Sn4S2TeSe (P2/m)

This crystal was derived from Pb2STe (R-3m) by replacing Pb by Sn, then making a 1 + 1 superlattice of Te and Se (11-20) planes ({110} on the underlying cubic axes).

The geometry is from PBEsol (VASP, 450 eV cutoff) under symmetry constraints. Values from the machine-learned potential SevenNet-0 and r2SCAN (VASP) follow a separate relaxation.

Computing times, on virtual CPUs of a shared server
Method | k-points | One run
PBEsol (VASP) | 6×4×4 | not given
r2SCAN (VASP) | 6×4×4 | not given
HSE06 (PySCF) | 4×2×2 | 24 min on 1 CPU
SevenNet-0 | n/a | under 1 s on 1 CPU
One run is the wall time to compute the 8-atom cell from scratch, at fixed geometry with those k-points, plus any analysis of its bands, orbitals and charges, which differs between methods.

A machine-learned potential finds that this structure, once disturbed, distorts and gains at least 7 meV per atom. The formation energy's elemental references include the S8 molecule.

{"space_group": "P2/m (No. 10)", "abc_angstrom": [7.237, 4.203, 7.27], "angles": [90, 109.62, 90], "sites": [["S", "1a", 0, 0, 0], ["S", "1f", 0, 0.5, 0.5], ["Se", "1g", 0.5, 0, 0.5], ["Te", "1e", 0.5, 0.5, 0], ["Sn", "2m", 0.2277, 0, 0.735], ["Sn", "2n", 0.2338, 0.5, 0.2514]]}

Method | Formation energy (eV/atom) | Volume per atom (Å³) | Bulk modulus (GPa)
PBEsol | −0.396 | 26.04 | n/a
SevenNet-0 | −0.380 | 27.56 | 43
r2SCAN | −0.355 | 26.85 | n/a

It has no band gap in PBEsol.

At 0 K, SevenNet-0 finds it unstable, with imaginary vibration at the zone centre (down to 82i cm⁻¹).